Relaxed structures: LaScP2

In LaScP2, every Sc atom was replaced by Ti or Lu. Each began in the structure of LaScP2, and the atoms and the lattice relaxed within its symmetry.

LaTiP2 (R-3m), held on the lattice of LaScP2, relaxed in r2SCAN (VASP):
{"group": "R-3m", "cell": {"a": 4.038, "c": 19.668}, "sites": [["La", "3a", 0, 0, 0], ["P", "6c", 0, 0, 0.2349], ["Ti", "3b", 0, 0, 0.5]]}

LaTiP2 (R-3m), held on the lattice of LaScP2, relaxed in PBEsol (VASP):
{"group": "R-3m", "cell": {"a": 3.983, "c": 19.368}, "sites": [["La", "3a", 0, 0, 0], ["P", "6c", 0, 0, 0.2346], ["Ti", "3b", 0, 0, 0.5]]}
